SmNiGa4 (Cmcm)

The starting structure is Materials Project mp-1102499.

VASP relaxed the atoms and the lattice in PBE, with PBE PAW potentials (Ni_pv, Ga_d, Sm_3), a 520 eV cutoff, Gaussian smearing of 0.1 eV and 7×7×4 k-points along the computed cell's own vectors. The spins are collinear and spin–orbit coupling is left out, so no moment has an orbital part. An atom's moment is the part within a sphere round it, so the atoms' moments needn't add up to the cell's.

Computing times, on virtual CPUs of a shared Intel Xeon server
Method | k-points | Work | Runs | Total CPU time
PBE (VASP) | 7×7×4 | 1 cell of 12 atoms, relaxed | 6 | 9.1 h
A total includes any relaxation, mostly from another method's geometry, and further runs for band edges, spin states, other properties or references, whose cells and meshes can differ.

The 4f electrons of Sm are frozen in the core, as in Sm³⁺, so no computed moment includes theirs. By Hund's rules the free ion has 0.71 μB, from spin and orbit together, and a crystal's field can lower that. The PBE formation energy is against the pure elements, each relaxed by the same method, and has no fitted corrections. In a test on known compounds, such values lay typically 0.05 eV per atom from measured enthalpies, and over 0.18 in one case of ten. It doesn't show whether the crystal is stable against other compounds.

The crystal is orthorhombic (Cmcm). Its 12-atom cell in extended XYZ format, in Å:
12
Lattice="2.0729 -7.7731 0 2.0729 7.7731 0 0 0 6.5975" pbc="T T T"
Ni 2.073 4.294 1.649
Ni 2.073 -4.294 4.948
Ga 2.073 0 3.299
Ga 2.073 0 0
Ga 2.073 6.639 1.649
Ga 2.073 -6.639 4.948
Ga 2.073 -2.915 2.954
Ga 2.073 2.915 3.644
Ga 2.073 -2.915 0.345
Ga 2.073 2.915 6.253
Sm 2.073 -5.96 1.649
Sm 2.073 5.96 4.948

Spin moments in μB, without the 4f electrons of Sm, in the same order of atoms:
PBE: 0.00 0.00 0.00 0.00 0.00 0.00 0.00 0.00 0.00 0.00 0.00 0.00

Net spin moment of the 12-atom cell, without the 4f electrons of Sm: PBE gives 0.00 μB
Formation energy: PBE gives −0.545 eV/atom
Volume: PBE gives 17.72 Å³ per atom

In PBE the state given has no atom with a moment of 0.1 μB or more, and no gap or one of under 0.1 eV. Its spins started with sizes of 1.5 μB on Ni. The crystal was first relaxed from a start with parallel spins, and two other patterns of signs were then tried at that geometry. Both ended with much the same moments as the first. An order that wasn't tried may lie lower. The relaxation kept the symmetry of the atoms and their starting spins. Any distortions of under 0.02 Å were then averaged out.